Crystal record: Cs2CdNiF6 (P4/mmm)

The starting structure is that of K2MgCuF6 (P4/mmm), with Cu replaced by Ni, K replaced by Cs, and Mg replaced by Cd.

VASP relaxed the atoms and the lattice in PBE+U, with PBE PAW potentials (F, Ni_pv, Cd, Cs_sv), a 520 eV cutoff, Gaussian smearing of 0.05 eV, U = 6.2 eV on Ni d and 4×4×3 k-points along the computed cell's own vectors. r2SCAN was run once at that geometry, with no U, from the same starting spins. The spins are collinear and spin–orbit coupling is left out, so no moment has an orbital part. An atom's moment is the part within a sphere round it, so the atoms' moments needn't add up to the cell's. In a test, such moments on V to Ni lay typically 0.2 to 0.4 μB from measured ordered moments. In a test, a search of spin orders like the one below ended with antiparallel spins for three in four known antiferromagnets, and with parallel ones for seven in eight ferromagnets.

Computing times, on virtual CPUs of a shared server
Method | k-points | Work | Runs | Total CPU time
PBE+U (VASP) | 4×4×3 | 1 cell of 20 atoms, relaxed | 8 | 2.1 h
r2SCAN (VASP) | 4×4×3 | 1 cell of 20 atoms, fixed geometry | 1 | 62 min
A total includes any relaxation, mostly from another method's geometry, and further runs for band edges, spin states, other properties or references, whose cells and meshes can differ.

The PBE+U formation energy is against the pure elements, each relaxed by the same method but with no U on Ni. It includes the fitted corrections of Wang et al. (2021) that the Materials Project uses: −0.462 eV for each F and −2.541 eV for each Ni. In a test on known compounds, such values lay typically 0.05 eV per atom from measured enthalpies, and over 0.18 in one case of ten. It doesn't show whether the crystal is stable against other compounds.

The crystal is tetragonal (P4/mmm). Its 20-atom cell in POSCAR format:
Cs2CdNiF6
1.0
-4.4192 -4.4192 0
-4.4192 4.4192 0
0 0 -8.7891
F Ni Cd Cs
12 2 2 4
Direct
0 0 0.772
0 0 0.228
0.75 0.25 0
0.75 0.25 0.5
0.75 0.75 0
0.75 0.75 0.5
0.5 0.5 0.772
0.5 0.5 0.228
0.25 0.75 0
0.25 0.75 0.5
0.25 0.25 0
0.25 0.25 0.5
0 0 0
0.5 0.5 0
0 0 0.5
0.5 0.5 0.5
0.5 0 0.7608
0.5 0 0.2392
0 0.5 0.7608
0 0.5 0.2392

Spin moments in μB, in the same order of atoms:
PBE+U: 0.02 0.02 0.00 0.00 0.00 0.00 −0.02 −0.02 0.00 0.00 0.00 0.00 1.84 −1.84 0.00 0.00 0.00 0.00 0.00 0.00
r2SCAN: 0.03 0.03 0.00 0.00 0.00 0.00 −0.03 −0.03 0.00 0.00 0.00 0.00 1.75 −1.75 0.00 0.00 0.00 0.00 0.00 0.00

Property | Method and value
Net spin moment of the 20-atom cell | PBE+U gives 0.00 μB, r2SCAN gives 0.00 μB
Formation energy | PBE+U gives −2.643 eV/atom
Volume | PBE+U gives 17.16 Å³ per atom

In PBE+U the state given has antiparallel spins that cancel, and a gap at the computed k-points. Its spins started with sizes of 3 μB on Ni. The cell was doubled to hold this order. The crystal was first relaxed from a start with parallel spins, and two other patterns of signs were then tried at that geometry. The lower lay 18 meV per atom of Ni below the first state, so it was relaxed in its turn and is the one given. The first had parallel spins, with a net moment of 4.00 μB for this cell. An order that wasn't tried may lie lower. The relaxation kept the symmetry of the atoms and their starting spins. Any distortions of under 0.02 Å were then averaged out.